Relaxed structures: In3Al2P5

One point defect at a time was put into In3Al2P5: Al vacancy; P vacancy (site 1 of 3); Cu interstitial. The perfect cell has 30 atoms. Its lattice was held, and the atoms relaxed.

A neutral Al vacancy in In3Al2P5 (Imm2), 30-atom cell, spin-polarized, relaxed in PBEsol:
29
Lattice="-4.037 0 -5.7054 -8.0741 0 5.7054 2.0185 10.0859 2.8527" pbc="T T T"
Al -6.057 1.932 -2.886
P -4.047 1.996 -1.579
P -8.066 1.998 -1.543
P -4.069 6.164 -1.398
P -4.043 10.046 -1.369
In -8.073 4.026 0.002
In -4.063 4.026 -0.022
Al -4.023 8.085 -0.001
P -1.933 8.028 1.109
P -6.045 8.07 1.326
P -10.09 3.924 1.546
P -2.03 3.899 1.486
P -6.07 3.956 1.559
In -1.997 9.991 2.743
Al -10.083 1.899 2.847
In -2.046 6.108 2.756
Al -6.041 1.964 2.851
In -10.029 6.161 2.867
In -10.018 10.003 2.857
In -6.095 10.066 2.909
In -6.151 6.121 2.961
P -8.054 2.014 4.179
P -4.04 6.187 4.36
P -4.005 10.072 4.361
P -8.056 9.882 4.525
P -8.119 6.482 4.592
In -8.068 4.133 5.666
Al -4.034 8.124 5.748
P -6.129 8.073 6.878

A neutral P vacancy (site 1 of 3) in In3Al2P5 (Imm2), 30-atom cell, spin-polarized, relaxed in PBEsol:
29
Lattice="-4.037 0 -5.7054 -8.0741 0 5.7054 2.0185 10.0859 2.8527" pbc="T T T"
P -6.051 0.029 -4.16
Al -6.047 2.037 -2.874
In -2.026 10.048 -2.861
Al -1.988 1.867 -2.659
P -8.106 2.07 -1.608
P -4.045 2.066 -1.533
P -4.008 6.176 -1.349
In -8.079 0.028 -0.08
In -8.46 4.032 0.044
Al -4.023 8.123 -0.005
In -4.037 4.071 0.063
P -6.079 8.083 1.237
P -2.012 8.066 1.302
P -6.228 3.929 1.442
P -1.847 3.937 1.445
P -6.087 0.009 1.49
P -10.072 0.056 1.527
Al -6.081 1.99 2.797
In -10.089 5.784 2.769
In -6.105 6.086 2.814
In -2.011 6.032 2.88
In -2.012 10.077 2.855
P -8.018 2.072 4.209
P -4.085 6.157 4.337
P -8.085 6.153 4.374
Al -8.063 8.117 5.707
Al -4.078 8.113 5.668
In -7.606 4.087 5.849
P -6.055 7.994 7.025

A neutral Cu interstitial in In3Al2P5 (Imm2), 30-atom cell, relaxed in PBEsol:
31
Lattice="-4.037 0 -5.7054 -8.0741 0 5.7054 2.0185 10.0859 2.8527" pbc="T T T"
Al -5.996 1.943 -2.918
P -8.006 2.013 -1.612
P -3.987 1.979 -1.633
P -3.963 6.187 -1.385
P -3.976 10.074 -1.389
In -3.982 4.001 -0.125
Al -3.976 8.125 -0.051
In -8.014 3.999 0.064
P -5.992 8.093 1.216
P -1.954 8.085 1.217
P -10.071 3.901 1.505
P -5.926 3.906 1.52
P -1.982 3.904 1.46
Al -10.036 1.946 2.816
Al -5.992 1.926 2.82
In -10.028 6.075 2.803
In -6.016 6.139 2.814
In -1.908 6.117 2.786
In -5.993 10.068 2.834
In -1.964 10.075 2.799
Cu -3.937 4.108 2.923
P -8.012 1.991 4.085
P -3.957 6.134 4.323
P -8.019 6.176 4.324
P -8.023 10.079 4.341
P -3.964 10.057 4.343
In -8.003 4.006 5.631
Al -8.004 8.12 5.657
Al -3.973 8.104 5.66
P -5.987 8.059 6.934
In -5.99 10.068 8.497
